Relaxed structures: HgZnS2

In HgZnS2, a fraction x of the S atoms was replaced by Se. Every composition used one cell of 16 atoms with 8 of these sites, and the atoms and the lattice relaxed.

HgZnS2 (Pna21), relaxed in vdW-DF3-opt1 (Quantum ESPRESSO):
{"group": "Pna2_1", "cell": {"a": 6.848, "b": 7.971, "c": 6.533}, "sites": [["Hg", "4a", 0.0885, 0.125, 0.9986], ["S", "4a", 0.0658, 0.6095, 0.6467], ["S", "4a", 0.0973, 0.1397, 0.6085], ["Zn", "4a", 0.0784, 0.626, 0.0024]]}

HgZnS2 (Pna21), relaxed in LDA (CP2K):
{"group": "Pna2_1", "cell": {"a": 6.768, "b": 7.87, "c": 6.448}, "sites": [["Hg", "4a", 0.0873, 0.1247, 0.9994], ["S", "4a", 0.0671, 0.6099, 0.6455], ["S", "4a", 0.0975, 0.1395, 0.6092], ["Zn", "4a", 0.0783, 0.626, 0.0021]]}

Hg4Zn4Se3S5 (P1), relaxed in PBEsol (our DFT code):
16
Lattice="-6.9877 0.0104 0.004 0.0121 -8.064 -0.0065 -0.0038 0.0053 6.5913" pbc="T T T"
Hg -0.669 -1.034 0.071
Se -6.28 -6.934 0.738
Se -2.798 -5.117 0.712
S -6.49 -3.109 0.955
S -3.048 -0.917 0.951
Hg -2.847 -5.014 3.349
Zn -6.391 -3.069 3.28
Zn -3.05 -1.007 3.279
Hg -6.343 -7.02 3.384
S -4.183 -2.915 4.003
Se -0.711 -1.144 4.023
S -3.94 -7.157 4.231
S -0.457 -4.905 4.239
Hg -4.165 -2.973 6.547
Zn -3.98 -7.114 6.552
Zn -0.484 -4.956 6.56

Hg4Zn4Se3S5 (P1), relaxed in HSE06 (our DFT code):
16
Lattice="-7.0664 0.0099 0.0039 0.0115 -8.1456 -0.0064 -0.0037 0.0052 6.6565" pbc="T T T"
Hg -0.668 -1.04 0.072
Se -2.835 -5.164 0.729
Se -6.358 -7.011 0.752
S -3.071 -0.932 0.949
S -6.555 -3.135 0.953
Zn -6.463 -3.099 3.312
Zn -3.079 -1.016 3.311
Hg -6.424 -7.095 3.415
Hg -2.884 -5.066 3.382
S -4.225 -2.951 4.053
Se -0.712 -1.148 4.072
S -3.998 -7.222 4.264
S -0.471 -4.963 4.271
Zn -4.03 -7.184 6.617
Zn -0.494 -5.009 6.624
Hg -4.203 -3.008 6.62

Hg4Zn4Se3S5 (P1), relaxed in LDA (CP2K):
16
Lattice="-6.9243 0.0103 0.0037 0.012 -7.9951 -0.0059 -0.0035 0.0048 6.5432" pbc="T T T"
Hg -0.663 -1.033 0.069
Se -6.225 -6.878 0.732
Se -2.773 -5.074 0.71
S -3.023 -0.906 0.946
S -6.432 -3.088 0.951
Hg -2.823 -4.974 3.327
Zn -6.333 -3.038 3.254
Zn -3.019 -1 3.252
Hg -6.285 -6.953 3.356
S -4.146 -2.887 3.973
Se -0.703 -1.132 3.992
S -3.902 -7.1 4.204
S -0.45 -4.857 4.212
Zn -3.945 -7.051 6.504
Zn -0.48 -4.918 6.511
Hg -4.124 -2.948 6.498

Hg4Zn4Se5S3 (P1), relaxed in PBEsol (our DFT code):
16
Lattice="-7.0695 0.0055 -0.0041 0.0064 -8.1594 0.0071 0.0039 -0.0058 6.6708" pbc="T T T"
Hg -4.231 -3.083 0.045
Hg -0.595 -1.059 0.047
Se -6.366 -7.002 0.731
Se -2.816 -5.201 0.737
S -6.605 -3.185 0.955
Se -3.062 -0.912 0.97
Zn -6.57 -3.135 3.284
Hg -6.393 -7.106 3.377
Hg -2.847 -5.124 3.382
Zn -3.028 -0.962 3.413
Se -4.25 -2.977 4.072
Se -0.676 -1.133 4.072
S -4.008 -7.22 4.291
S -0.464 -5.001 4.286
Zn -4.061 -7.137 6.606
Zn -0.505 -5.035 6.616

Hg4Zn4Se5S3 (P1), relaxed in vdW-DF3-opt1 (Quantum ESPRESSO):
16
Lattice="-7.091 0.0058 -0.0053 0.0067 -8.1892 0.0081 0.005 -0.0066 6.7074" pbc="T T T"
Hg -4.243 -3.096 0.039
Hg -0.599 -1.058 0.045
Se -6.378 -7.019 0.729
Se -2.817 -5.226 0.736
S -6.632 -3.201 0.969
Se -3.078 -0.911 0.985
Zn -6.596 -3.149 3.302
Hg -6.411 -7.137 3.387
Hg -2.855 -5.139 3.394
Zn -3.039 -0.967 3.434
Se -4.27 -2.982 4.089
Se -0.684 -1.144 4.091
S -4.012 -7.252 4.324
S -0.458 -5.016 4.319
Zn -4.066 -7.165 6.643
Zn -0.501 -5.052 6.653

Hg4Zn4Se5S3 (P1), relaxed in HSE06 (our DFT code):
16
Lattice="-7.1468 0.0058 -0.0039 0.0067 -8.2386 0.0069 0.0037 -0.0056 6.7358" pbc="T T T"
Hg -4.265 -3.111 0.048
Hg -0.598 -1.066 0.049
Se -6.44 -7.077 0.747
Se -2.854 -5.246 0.753
S -6.665 -3.208 0.954
Se -3.085 -0.928 0.968
Zn -6.638 -3.164 3.317
Hg -6.472 -7.18 3.41
Hg -2.887 -5.17 3.416
Zn -3.059 -0.972 3.442
Se -4.289 -3.011 4.122
Se -0.679 -1.138 4.121
S -4.062 -7.284 4.324
S -0.48 -5.057 4.318
Zn -4.108 -7.206 6.671
Zn -0.515 -5.085 6.683

Hg4Zn4Se5S3 (P1), relaxed in LDA (CP2K):
16
Lattice="-7.006 0.0056 -0.0046 0.0064 -8.089 0.0081 0.0044 -0.0066 6.6207" pbc="T T T"
Hg -4.198 -3.051 0.041
Hg -0.589 -1.052 0.045
Se -6.31 -6.939 0.725
Se -2.793 -5.153 0.732
S -6.55 -3.161 0.952
Se -3.036 -0.902 0.964
Hg -6.333 -7.039 3.349
Zn -6.509 -3.106 3.26
Hg -2.82 -5.089 3.356
Zn -2.997 -0.959 3.385
Se -4.209 -2.955 4.04
Se -0.667 -1.121 4.04
S -3.969 -7.165 4.263
S -0.457 -4.953 4.258
Zn -4.023 -7.073 6.558
Zn -0.505 -4.993 6.568

Hg4Zn4Se7S (P1), relaxed in PBEsol (our DFT code):
16
Lattice="-7.1297 -0.0058 -0.0051 -0.0067 -8.2615 0.0071 0.0048 -0.0058 6.7639" pbc="T T T"
Zn -0.569 -5.182 0.035
Hg -4.187 -3.11 0.011
Hg -0.634 -1.022 0.017
Se -6.417 -7.131 0.746
Se -2.895 -5.303 0.747
Se -6.647 -3.216 0.978
Se -3.093 -0.907 0.973
Hg -6.428 -7.252 3.393
Hg -2.96 -5.212 3.396
Zn -6.585 -3.095 3.416
Zn -3.042 -0.968 3.428
Se -4.246 -2.993 4.129
Se -0.696 -1.114 4.135
S -4.052 -7.341 4.341
Se -0.493 -5.082 4.358
Zn -4.12 -7.247 6.664

Hg4Zn4Se7S (P1), relaxed in HSE06 (our DFT code):
16
Lattice="-7.2088 -0.0057 -0.0044 -0.0067 -8.3389 0.007 0.0042 -0.0057 6.8275" pbc="T T T"
Zn -0.576 -5.229 0.032
Hg -4.226 -3.139 0.016
Hg -0.634 -1.032 0.021
Se -6.495 -7.204 0.763
Se -2.931 -5.344 0.763
Se -6.709 -3.239 0.976
Se -3.114 -0.923 0.971
Hg -6.511 -7.321 3.428
Hg -2.997 -5.255 3.43
Zn -6.656 -3.126 3.445
Zn -3.073 -0.978 3.458
Se -4.29 -3.027 4.178
Se -0.698 -1.12 4.183
S -4.109 -7.402 4.373
Se -0.51 -5.136 4.388
Zn -4.169 -7.314 6.731

Hg4Zn4Se7S (P1), relaxed in LDA (CP2K):
16
Lattice="-7.0666 -0.0057 -0.0061 -0.0067 -8.1901 0.0084 0.0058 -0.0068 6.7129" pbc="T T T"
Zn -0.562 -5.14 0.035
Hg -4.151 -3.084 0.01
Hg -0.628 -1.015 0.016
Se -6.358 -7.071 0.74
Se -2.869 -5.258 0.742
Se -6.59 -3.191 0.973
Se -3.067 -0.899 0.967
Hg -6.369 -7.182 3.366
Hg -2.938 -5.17 3.371
Zn -6.529 -3.065 3.39
Zn -3.01 -0.963 3.399
Se -4.209 -2.966 4.097
Se -0.688 -1.1 4.103
S -4.013 -7.283 4.311
Se -0.49 -5.035 4.328
Zn -4.08 -7.185 6.614

HgZnSe2 (Pna21), relaxed in r2SCAN (our DFT code):
{"group": "Pna2_1", "cell": {"a": 7.206, "b": 8.373, "c": 6.861}, "sites": [["Hg", "4a", 0.088, 0.1242, 0.9993], ["Se", "4a", 0.0678, 0.6114, 0.6443], ["Se", "4a", 0.0964, 0.1385, 0.6102], ["Zn", "4a", 0.0786, 0.6257, 0.0024]]}

HgZnSe2 (Pna21), relaxed in vdW-DF3-opt1 (Quantum ESPRESSO):
{"group": "Pna2_1", "cell": {"a": 7.177, "b": 8.346, "c": 6.853}, "sites": [["Hg", "4a", 0.0887, 0.1251, 0.9983], ["Se", "4a", 0.0672, 0.611, 0.6453], ["Se", "4a", 0.0964, 0.138, 0.61], ["Zn", "4a", 0.0784, 0.6261, 0.0026]]}

HgZnSe2 (Pna21), relaxed in LDA (CP2K):
{"group": "Pna2_1", "cell": {"a": 7.098, "b": 8.241, "c": 6.76}, "sites": [["Hg", "4a", 0.0881, 0.1249, 0.9994], ["Se", "4a", 0.0683, 0.6114, 0.6438], ["Se", "4a", 0.096, 0.1376, 0.6106], ["Zn", "4a", 0.0788, 0.6262, 0.0024]]}
